Relaxed structures: InGa4Sb5

One point defect at a time was put into InGa4Sb5: Sb vacancy (site 2 of 5); Ga-on-Sb antisite (site 3 of 5). The perfect cell has 30 atoms. Its lattice was held, and the atoms relaxed.

InGa4Sb5 (Cm), relaxed in PBE (VASP):
{"group": "Cm", "cell": {"a": 7.717, "b": 4.455, "c": 18.385, "beta": 98.04}, "sites": [["Ga", "2a", 0.0993, 0.5, 0.798], ["Ga", "2a", 0.2008, 0, 0.6022], ["Ga", "2a", 0.3022, 0.5, 0.4065], ["Ga", "2a", 0.4978, 0.5, 0.9937], ["In", "2a", 0.3996, 0, 0.1984], ["Sb", "2a", 0.05, 0.5, 0.6502], ["Sb", "2a", 0.1515, 0, 0.4544], ["Sb", "2a", 0.2531, 0.5, 0.2591], ["Sb", "2a", 0.3471, 0, 0.0416], ["Sb", "2a", 0.4486, 0.5, 0.846]]}

A neutral Sb vacancy (site 2 of 5) in InGa4Sb5 (Cm), 30-atom cell, relaxed in PBE (VASP):
29
Lattice="0 7.7171 0 6.6832 3.8585 0 -2.2277 -1.2862 -18.2038" pbc="T T T"
Sb -0.068 5.12 -17.482
Sb 4.409 5.118 -17.458
Sb 2.172 8.957 -17.482
In -0.04 5.145 -14.597
In 4.459 5.147 -14.57
In 2.208 8.969 -14.597
Sb 2.204 3.845 -13.528
Sb -0.012 7.694 -13.441
Sb 4.429 7.718 -13.441
Ga 2.316 3.909 -10.831
Ga 0.03 7.679 -10.713
Ga 4.438 7.763 -10.713
Sb 0.041 2.596 -9.995
Sb 4.466 2.628 -9.787
Sb 2.281 6.412 -9.787
Ga 0.393 2.799 -7.347
Ga 4.326 3.136 -7.006
Ga 2.651 6.036 -7.006
Sb -0.051 5.324 -6.475
Sb 2.358 8.869 -6.475
Ga 2.145 1.246 -3.819
Ga -0.076 5.094 -3.819
Ga 4.355 5.087 -3.55
Sb 2.115 3.793 -2.873
Sb -0.057 7.659 -2.887
Sb 4.377 7.697 -2.887
Ga 6.605 3.843 -0.16
Ga 4.403 7.657 -0.16
Ga 2.182 3.832 -0.147

A neutral Ga-on-Sb antisite (site 3 of 5) in InGa4Sb5 (Cm), 30-atom cell, relaxed in PBE (VASP):
30
Lattice="0 7.7171 0 6.6832 3.8585 0 -2.2277 -1.2862 -18.2038" pbc="T T T"
Sb 2.227 1.286 -17.45
Sb 0 5.144 -17.445
Sb 4.455 5.145 -17.445
In 2.251 1.299 -14.566
In 4.455 5.118 -14.562
In -0.023 5.157 -14.562
Sb 0.012 0.007 -13.415
Sb 2.214 3.863 -13.416
Sb 4.453 7.703 -13.416
Ga -0.124 -0.072 -10.691
Ga 2.358 3.786 -10.692
Ga 4.458 7.866 -10.692
Sb 0.001 2.574 -9.979
Sb 2.23 6.432 -9.979
Ga 4.456 2.573 -9.941
Ga 4.453 2.571 -7.374
Ga -0.002 2.572 -7.276
Ga 2.226 6.43 -7.276
Sb 2.236 1.291 -6.418
Sb 4.454 5.129 -6.417
Sb -0.014 5.152 -6.417
Ga 2.235 1.29 -3.708
Ga -0.004 5.148 -3.709
Ga 4.456 5.14 -3.709
Sb 0 0 -2.833
Sb 2.229 3.859 -2.83
Sb 4.457 7.718 -2.83
Ga 0.002 0.001 -0.119
Ga 2.226 3.86 -0.118
Ga 4.456 7.715 -0.118
